Relaxed structures: Sc3Al2N5

One point defect at a time was put into Sc3Al2N5: Al vacancy; Sc vacancy (site 2 of 2). The perfect cell has 40 atoms. Its lattice was held, and the atoms relaxed.

A neutral Al vacancy in Sc3Al2N5 (R-3m), 40-atom cell, spin-polarized, relaxed in PBE (Quantum ESPRESSO):
{"group": "R3m", "cell": {"a": 6.156, "c": 37.622}, "sites": [["Al", "3a", 0, 0, 0.3013], ["Al", "9b", 0.0006, 0.5003, 0.6976], ["Al", "9b", 0.0123, 0.5061, 0.3048], ["N", "3a", 0, 0, 0.2019], ["N", "3a", 0, 0, 0.3944], ["N", "3a", 0, 0, 0.6062], ["N", "3a", 0, 0, 0.7977], ["N", "3a", 0, 0, 0.9996], ["N", "9b", 0.0002, 0.5001, 0.2018], ["N", "9b", 0.0186, 0.5093, 0.9985], ["N", "9b", 0.1672, 0.3345, 0.9383], ["N", "9b", 0.1674, 0.3347, 0.1319], ["N", "9b", 0.177, 0.3539, 0.7289], ["Sc", "3a", 0, 0, 0.0983], ["Sc", "3a", 0, 0, 0.4994], ["Sc", "3a", 0, 0, 0.9051], ["Sc", "9b", 0.0017, 0.5008, 0.4999], ["Sc", "9b", 0.1668, 0.3335, 0.2372], ["Sc", "9b", 0.1693, 0.3386, 0.4273]]}

A neutral Sc vacancy (site 2 of 2) in Sc3Al2N5 (R-3m), 40-atom cell, spin-polarized, relaxed in PBE (Quantum ESPRESSO):
{"group": "R-3m", "cell": {"a": 6.156, "c": 37.622}, "sites": [["Al", "6c", 0, 0, 0.1984], ["Al", "18h", 0.0024, 0.5012, 0.8022], ["N", "3b", 0, 0, 0.5], ["N", "6c", 0, 0, 0.1057], ["N", "6c", 0, 0, 0.2987], ["N", "9d", 0, 0.5, 0.5], ["N", "18h", 0.0027, 0.5014, 0.8936], ["N", "18h", 0.0146, 0.5073, 0.296], ["Sc", "6c", 0, 0, 0.4047], ["Sc", "9e", 0, 0.5, 0], ["Sc", "18h", 0.005, 0.5025, 0.5982]]}
